Relaxed structures: La3NTeSe

Films of La3NTeSe with (110) faces were cut to different thicknesses. Each has the bulk's composition, and bare surfaces. Indices refer to the conventional cell of the ordered crystal (P21/m). The in-plane lattice was held at the bulk's, and all atoms relaxed.

The (110) surface of La3NTeSe (P21/m), 3.8 Å film, relaxed in r2SCAN:
12
Lattice="9.612 -0.0049 0 -1.5352 10.035 0 0 0 16.2025" pbc="T T F"
Te 2.605 1.761 6.696
La 5.764 2.862 6.765
N 7.868 3.192 7.038
La 4.458 7.116 7.712
Se 6.414 0.059 7.785
La 9.15 1.519 7.837
La 8.541 4.895 8.366
Se 1.664 6.36 8.417
La 2.085 9.338 8.49
N 0.21 3.226 9.164
La 2.315 3.556 9.437
Te 5.474 4.658 9.506

The (110) surface of La3NTeSe (P21/m), 3.8 Å film, relaxed in PBEsol:
12
Lattice="9.4495 0.0001 0 -1.504 9.8702 0 0 0 16.2025" pbc="T T F"
Te 2.444 1.812 6.6
La 5.601 2.74 6.898
N 7.712 3.113 7.068
Se 6.138 0.042 7.938
La 8.958 1.459 7.926
La 4.603 6.983 7.91
La 8.437 4.86 8.277
Se 1.807 6.276 8.265
La 1.839 9.205 8.293
N 0.234 3.205 9.135
La 2.345 3.578 9.304
Te 5.501 4.506 9.602

The (110) surface of La3NTeSe (P21/m), 7.6 Å film, relaxed in r2SCAN:
24
Lattice="9.612 -0.0049 0 -1.5352 10.035 0 0 0 19.9941" pbc="T T F"
Te 2.344 2.098 6.478
La 5.763 2.716 6.661
N 7.806 3.14 7.067
Se 4.618 9.986 7.643
La 1.721 9.349 7.709
La 8.596 5.005 8.14
Se 1.885 6.428 8.11
La 8.968 1.493 8.306
La 4.729 7.241 8.968
N 0.036 3.496 9.419
La 2.339 3.717 9.38
Te 5.677 4.131 9.534
Te 2.403 0.482 10.46
La 5.741 0.896 10.614
N 8.044 1.117 10.576
La 1.815 7.407 11.026
La 8.724 3.115 11.688
Se 4.66 8.22 11.884
La 7.56 9.638 11.854
La 4.823 5.299 12.285
Se 1.927 4.663 12.351
N 0.274 1.474 12.927
La 2.317 1.897 13.333
Te 5.736 2.515 13.516

The (110) surface of La3NTeSe (P21/m), 7.6 Å film, relaxed in PBEsol:
24
Lattice="9.4495 0.0001 0 -1.504 9.8702 0 0 0 19.9941" pbc="T T F"
Te 2.278 2.092 6.511
La 5.617 2.682 6.748
N 7.678 3.097 7.104
La 1.701 9.213 7.704
Se 4.562 9.815 7.676
La 8.482 4.934 8.139
Se 1.889 6.328 8.162
La 8.82 1.453 8.33
La 4.671 7.129 8.981
N 0.041 3.436 9.43
La 2.34 3.63 9.403
Te 5.635 4.099 9.572
Te 2.311 0.443 10.422
La 5.605 0.912 10.591
N 7.904 1.106 10.564
La 1.771 7.283 11.013
La 8.575 3.089 11.664
Se 4.552 8.084 11.832
La 7.409 9.478 11.855
Se 1.879 4.597 12.318
La 4.741 5.2 12.29
N 0.267 1.445 12.89
La 2.329 1.86 13.246
Te 5.667 2.45 13.484

The (110) surface of La3NTeSe (P21/m), 11.4 Å film, relaxed in r2SCAN:
36
Lattice="9.612 -0.0049 0 -1.5352 10.035 0 0 0 23.7858" pbc="T T F"
Te 2.326 2.101 6.409
La 5.739 2.701 6.686
N 7.788 3.064 7.046
Se 4.578 9.924 7.559
La 1.649 9.367 7.654
La 8.621 4.933 8.013
Se 1.885 6.445 8.181
La 8.95 1.416 8.353
La 4.733 7.226 8.896
N 0.041 3.475 9.346
La 2.331 3.668 9.352
Te 5.702 4.205 9.617
Te 2.283 0.492 10.362
La 5.743 0.907 10.488
N 8.017 1.16 10.579
La 1.747 7.5 11.175
La 8.696 3.169 11.611
Se 4.686 8.178 11.641
Se 1.859 4.665 12.145
La 7.461 9.669 12.175
La 4.799 5.342 12.611
N 0.064 1.648 13.207
La 2.337 1.901 13.297
Te 5.797 2.316 13.424
Te 0.844 8.638 14.169
La 4.214 9.174 14.434
N 6.505 9.368 14.44
La 1.813 5.617 14.89
La 8.742 1.386 15.433
Se 4.66 6.397 15.605
La 7.536 7.905 15.773
La 4.896 3.476 16.131
Se 1.967 2.919 16.227
N -1.243 9.779 16.74
La 2.342 0.106 17.1
Te 5.755 0.707 17.377

The (110) surface of La3NTeSe (P21/m), 11.4 Å film, relaxed in PBEsol:
36
Lattice="9.4495 0.0001 0 -1.504 9.8702 0 0 0 23.7858" pbc="T T F"
Te 2.257 2.107 6.473
La 5.6 2.676 6.807
N 7.671 3.03 7.103
Se 4.534 9.765 7.631
La 1.64 9.25 7.69
La 8.509 4.871 8.051
Se 1.865 6.359 8.264
La 8.809 1.391 8.393
La 4.666 7.107 8.921
N 0.057 3.42 9.384
La 2.346 3.604 9.403
Te 5.67 4.163 9.67
Te 2.216 0.473 10.368
La 5.62 0.926 10.511
N 7.889 1.152 10.596
La 1.684 7.378 11.198
La 8.564 3.138 11.613
Se 4.58 8.045 11.625
Se 1.861 4.591 12.161
La 7.326 9.499 12.172
La 4.758 5.258 12.587
N 0.056 1.614 13.19
La 2.325 1.84 13.275
Te 5.729 2.293 13.418
Te 0.771 8.473 14.116
La 4.096 9.032 14.383
N 6.384 9.216 14.402
La 1.776 5.529 14.865
La 8.586 1.375 15.392
Se 4.577 6.277 15.522
La 7.382 7.765 15.735
La 4.801 3.386 16.096
Se 1.908 2.871 16.155
N -1.23 9.606 16.682
La 2.345 0.09 16.979
Te 5.688 0.659 17.313
